Relaxed structures: Nb3B2

In Nb3B2, one Nb atom in 18 (6-fold site) was replaced by Sc, Ti or Mo. All runs used one cell of 30 atoms, in which the atoms and the lattice relaxed.

Sc substituting for Nb (6-fold site) in Nb3B2 (P4/mbm), 1 in 18, relaxed in r2SCAN:
{"group": "Amm2", "cell": {"a": 9.895, "b": 8.784, "c": 8.814}, "sites": [["B", "2b", 0.5, 0, 0.1055], ["B", "2b", 0.5, 0, 0.8961], ["B", "4c", 0.1672, 0, 0.1055], ["B", "4c", 0.1692, 0, 0.8976], ["B", "4e", 0.5, 0.1047, 0.4994], ["B", "8f", 0.1685, 0.1044, 0.4974], ["Nb", "2a", 0, 0, 0.3188], ["Nb", "4c", 0.333, 0, 0.6784], ["Nb", "4c", 0.3337, 0, 0.3207], ["Nb", "4d", 0, 0.1797, 0.0007], ["Nb", "4e", 0.5, 0.2495, 0.7502], ["Nb", "8f", 0.1683, 0.2493, 0.2508], ["Nb", "8f", 0.3338, 0.1787, 0.0006], ["Sc", "2a", 0, 0, 0.6797]]}

Sc substituting for Nb (6-fold site) in Nb3B2 (P4/mbm), 1 in 18, relaxed in PBEsol:
{"group": "Amm2", "cell": {"a": 9.813, "b": 8.726, "c": 8.755}, "sites": [["B", "2b", 0.5, 0, 0.106], ["B", "2b", 0.5, 0, 0.8954], ["B", "4c", 0.1671, 0, 0.106], ["B", "4c", 0.1692, 0, 0.897], ["B", "4e", 0.5, 0.1052, 0.4994], ["B", "8f", 0.1683, 0.105, 0.4976], ["Nb", "2a", 0, 0, 0.319], ["Nb", "4c", 0.3331, 0, 0.6786], ["Nb", "4c", 0.3336, 0, 0.3206], ["Nb", "4d", 0, 0.1799, 0.0006], ["Nb", "4e", 0.5, 0.2495, 0.7502], ["Nb", "8f", 0.1681, 0.2495, 0.2506], ["Nb", "8f", 0.3338, 0.1788, 0.0006], ["Sc", "2a", 0, 0, 0.6797]]}

Sc substituting for Nb (6-fold site) in Nb3B2 (P4/mbm), 1 in 18, relaxed in r2SCAN+SOC:
{"group": "Amm2", "cell": {"a": 9.896, "b": 8.783, "c": 8.814}, "sites": [["B", "2b", 0.5, 0, 0.1055], ["B", "2b", 0.5, 0, 0.8961], ["B", "4c", 0.1672, 0, 0.1055], ["B", "4c", 0.1692, 0, 0.8976], ["B", "4e", 0.5, 0.1047, 0.4994], ["B", "8f", 0.1685, 0.1044, 0.4974], ["Nb", "2a", 0, 0, 0.3188], ["Nb", "4c", 0.333, 0, 0.6785], ["Nb", "4c", 0.3337, 0, 0.3207], ["Nb", "4d", 0, 0.1797, 0.0007], ["Nb", "4e", 0.5, 0.2495, 0.7502], ["Nb", "8f", 0.1683, 0.2493, 0.2508], ["Nb", "8f", 0.3338, 0.1787, 0.0006], ["Sc", "2a", 0, 0, 0.6797]]}

Sc substituting for Nb (6-fold site) in Nb3B2 (P4/mbm), 1 in 18, relaxed in HSE06:
{"group": "Amm2", "cell": {"a": 9.862, "b": 8.749, "c": 8.775}, "sites": [["B", "2b", 0.5, 0, 0.1062], ["B", "2b", 0.5, 0, 0.8959], ["B", "4c", 0.1672, 0, 0.1061], ["B", "4c", 0.1692, 0, 0.8972], ["B", "4e", 0.5, 0.1051, 0.4995], ["B", "8f", 0.1686, 0.1049, 0.497], ["Nb", "2a", 0, 0, 0.3187], ["Nb", "4c", 0.3326, 0, 0.678], ["Nb", "4c", 0.3338, 0, 0.3209], ["Nb", "4d", 0, 0.1792, 0.0008], ["Nb", "4e", 0.5, 0.2495, 0.7503], ["Nb", "8f", 0.1685, 0.2491, 0.251], ["Nb", "8f", 0.3339, 0.1783, 0.0006], ["Sc", "2a", 0, 0, 0.6791]]}

Ti substituting for Nb (6-fold site) in Nb3B2 (P4/mbm), 1 in 18, relaxed in r2SCAN:
{"group": "Amm2", "cell": {"a": 9.864, "b": 8.763, "c": 8.772}, "sites": [["B", "2b", 0.5, 0, 0.1055], ["B", "2b", 0.5, 0, 0.8952], ["B", "4c", 0.1661, 0, 0.8942], ["B", "4c", 0.1665, 0, 0.1049], ["B", "4e", 0.5, 0.1051, 0.4998], ["B", "8f", 0.1653, 0.1044, 0.5009], ["Nb", "2a", 0, 0, 0.3208], ["Nb", "4c", 0.3326, 0, 0.6787], ["Nb", "4c", 0.3328, 0, 0.3216], ["Nb", "4d", 0, 0.1796, 0.9999], ["Nb", "4e", 0.5, 0.2498, 0.75], ["Nb", "8f", 0.1661, 0.2492, 0.7498], ["Nb", "8f", 0.3331, 0.1785, 0], ["Ti", "2a", 0, 0, 0.6773]]}

Ti substituting for Nb (6-fold site) in Nb3B2 (P4/mbm), 1 in 18, relaxed in PBEsol:
{"group": "Amm2", "cell": {"a": 9.781, "b": 8.707, "c": 8.716}, "sites": [["B", "2b", 0.5, 0, 0.106], ["B", "2b", 0.5, 0, 0.8946], ["B", "4c", 0.166, 0, 0.8937], ["B", "4c", 0.1665, 0, 0.1055], ["B", "4e", 0.5, 0.1056, 0.4997], ["B", "8f", 0.1653, 0.105, 0.5009], ["Nb", "2a", 0, 0, 0.3207], ["Nb", "4c", 0.3326, 0, 0.6789], ["Nb", "4c", 0.3327, 0, 0.3214], ["Nb", "4d", 0, 0.1798, 0.9999], ["Nb", "4e", 0.5, 0.2498, 0.75], ["Nb", "8f", 0.166, 0.2491, 0.7498], ["Nb", "8f", 0.3331, 0.1788, 0], ["Ti", "2a", 0, 0, 0.6776]]}

Ti substituting for Nb (6-fold site) in Nb3B2 (P4/mbm), 1 in 18, relaxed in r2SCAN+SOC:
{"group": "Amm2", "cell": {"a": 9.864, "b": 8.763, "c": 8.772}, "sites": [["B", "2b", 0.5, 0, 0.1055], ["B", "2b", 0.5, 0, 0.8952], ["B", "4c", 0.1661, 0, 0.8942], ["B", "4c", 0.1665, 0, 0.105], ["B", "4e", 0.5, 0.1051, 0.4998], ["B", "8f", 0.1653, 0.1044, 0.5009], ["Nb", "2a", 0, 0, 0.3208], ["Nb", "4c", 0.3326, 0, 0.6787], ["Nb", "4c", 0.3328, 0, 0.3216], ["Nb", "4d", 0, 0.1796, 0.9999], ["Nb", "4e", 0.5, 0.2498, 0.75], ["Nb", "8f", 0.1661, 0.2492, 0.7498], ["Nb", "8f", 0.3331, 0.1785, 0], ["Ti", "2a", 0, 0, 0.6773]]}

Ti substituting for Nb (6-fold site) in Nb3B2 (P4/mbm), 1 in 18, relaxed in HSE06:
{"group": "Amm2", "cell": {"a": 9.835, "b": 8.725, "c": 8.731}, "sites": [["B", "2b", 0.5, 0, 0.1059], ["B", "2b", 0.5, 0, 0.8948], ["B", "4c", 0.1661, 0, 0.8938], ["B", "4c", 0.1665, 0, 0.1054], ["B", "4e", 0.5, 0.1055, 0.4997], ["B", "8f", 0.1652, 0.1049, 0.501], ["Nb", "2a", 0, 0, 0.3212], ["Nb", "4c", 0.3326, 0, 0.6783], ["Nb", "4c", 0.3328, 0, 0.3221], ["Nb", "4d", 0, 0.1792, 0.9999], ["Nb", "4e", 0.5, 0.2498, 0.75], ["Nb", "8f", 0.1661, 0.2492, 0.7498], ["Nb", "8f", 0.3331, 0.1781, 0], ["Ti", "2a", 0, 0, 0.6766]]}

Mo substituting for Nb (6-fold site) in Nb3B2 (P4/mbm), 1 in 18, relaxed in r2SCAN:
{"group": "Amm2", "cell": {"a": 9.857, "b": 8.769, "c": 8.754}, "sites": [["B", "2b", 0.5, 0, 0.1054], ["B", "2b", 0.5, 0, 0.8942], ["B", "4c", 0.1651, 0, 0.8932], ["B", "4c", 0.1664, 0, 0.1061], ["B", "4e", 0.5, 0.1058, 0.5005], ["B", "8f", 0.1656, 0.1054, 0.5008], ["Mo", "2a", 0, 0, 0.6774], ["Nb", "2a", 0, 0, 0.3229], ["Nb", "4c", 0.3324, 0, 0.6784], ["Nb", "4c", 0.333, 0, 0.3219], ["Nb", "4d", 0, 0.1783, 0.9996], ["Nb", "4e", 0.5, 0.2497, 0.25], ["Nb", "8f", 0.1651, 0.2491, 0.7497], ["Nb", "8f", 0.3327, 0.1784, 0.9997]]}

Mo substituting for Nb (6-fold site) in Nb3B2 (P4/mbm), 1 in 18, relaxed in PBEsol:
{"group": "Amm2", "cell": {"a": 9.78, "b": 8.715, "c": 8.697}, "sites": [["B", "2b", 0.5, 0, 0.106], ["B", "2b", 0.5, 0, 0.8937], ["B", "4c", 0.165, 0, 0.8927], ["B", "4c", 0.1664, 0, 0.1065], ["B", "4e", 0.5, 0.1063, 0.5005], ["B", "8f", 0.1655, 0.1059, 0.5009], ["Mo", "2a", 0, 0, 0.6773], ["Nb", "2a", 0, 0, 0.3227], ["Nb", "4c", 0.3324, 0, 0.6785], ["Nb", "4c", 0.333, 0, 0.3219], ["Nb", "4d", 0, 0.1783, 0.9997], ["Nb", "4e", 0.5, 0.2498, 0.25], ["Nb", "8f", 0.1652, 0.2492, 0.7497], ["Nb", "8f", 0.3327, 0.1785, 0.9997]]}

Mo substituting for Nb (6-fold site) in Nb3B2 (P4/mbm), 1 in 18, relaxed in r2SCAN+SOC:
{"group": "Amm2", "cell": {"a": 9.856, "b": 8.769, "c": 8.754}, "sites": [["B", "2b", 0.5, 0, 0.1054], ["B", "2b", 0.5, 0, 0.8942], ["B", "4c", 0.1651, 0, 0.8933], ["B", "4c", 0.1664, 0, 0.1061], ["B", "4e", 0.5, 0.1058, 0.5004], ["B", "8f", 0.1656, 0.1054, 0.5008], ["Mo", "2a", 0, 0, 0.6774], ["Nb", "2a", 0, 0, 0.3229], ["Nb", "4c", 0.3324, 0, 0.6784], ["Nb", "4c", 0.333, 0, 0.3219], ["Nb", "4d", 0, 0.1783, 0.9996], ["Nb", "4e", 0.5, 0.2497, 0.25], ["Nb", "8f", 0.1651, 0.2491, 0.7497], ["Nb", "8f", 0.3327, 0.1784, 0.9997]]}

Mo substituting for Nb (6-fold site) in Nb3B2 (P4/mbm), 1 in 18, relaxed in HSE06:
{"group": "Amm2", "cell": {"a": 9.823, "b": 8.727, "c": 8.716}, "sites": [["B", "2b", 0.5, 0, 0.1059], ["B", "2b", 0.5, 0, 0.8936], ["B", "4c", 0.165, 0, 0.8927], ["B", "4c", 0.1664, 0, 0.1066], ["B", "4e", 0.5, 0.1064, 0.5004], ["B", "8f", 0.1656, 0.1059, 0.5007], ["Mo", "2a", 0, 0, 0.6775], ["Nb", "2a", 0, 0, 0.3233], ["Nb", "4c", 0.3325, 0, 0.6782], ["Nb", "4c", 0.333, 0, 0.3221], ["Nb", "4d", 0, 0.1781, 0.9996], ["Nb", "4e", 0.5, 0.2497, 0.25], ["Nb", "8f", 0.165, 0.249, 0.7497], ["Nb", "8f", 0.3326, 0.1782, 0.9997]]}
